Relaxed structures: LiSr2ReO6

The Li and Re atoms of LiSr2ReO6 were arranged in different patterns on the sites that they share. All patterns used one cell of 20 atoms with 4 of these sites, and the atoms and the lattice relaxed.

LiSr2ReO6 (Fm-3m), relaxed in r2SCAN+rVV10:
{"group": "Fm-3m", "cell": {"a": 7.811}, "sites": [["Li", "4b", 0, 0, 0.5], ["O", "24e", 0, 0, 0.2392], ["Re", "4a", 0, 0, 0], ["Sr", "8c", 0.25, 0.25, 0.25]]}

LiSr2ReO6 (P4/mmm), P4/mmm order with 67% unlike pairs, relaxed in r2SCAN:
{"group": "P4/mmm", "cell": {"a": 5.529, "c": 3.988}, "sites": [["Li", "1a", 0, 0, 0], ["O", "1b", 0, 0, 0.5], ["O", "1d", 0.5, 0.5, 0.5], ["O", "4j", 0.2658, 0.2658, 0], ["Re", "1c", 0.5, 0.5, 0], ["Sr", "2e", 0, 0.5, 0.5]]}

LiSr2ReO6 (P4/mmm), P4/mmm order with 67% unlike pairs, relaxed in PBEsol:
{"group": "P4/mmm", "cell": {"a": 5.496, "c": 3.968}, "sites": [["Li", "1a", 0, 0, 0], ["O", "1b", 0, 0, 0.5], ["O", "1d", 0.5, 0.5, 0.5], ["O", "4j", 0.2637, 0.2637, 0], ["Re", "1c", 0.5, 0.5, 0], ["Sr", "2e", 0, 0.5, 0.5]]}

LiSr2ReO6 (P4/mmm), P4/mmm order with 67% unlike pairs, relaxed in r2SCAN+rVV10:
{"group": "P4/mmm", "cell": {"a": 5.497, "c": 3.977}, "sites": [["Li", "1a", 0, 0, 0], ["O", "1b", 0, 0, 0.5], ["O", "1d", 0.5, 0.5, 0.5], ["O", "4j", 0.2645, 0.2645, 0], ["Re", "1c", 0.5, 0.5, 0], ["Sr", "2e", 0, 0.5, 0.5]]}
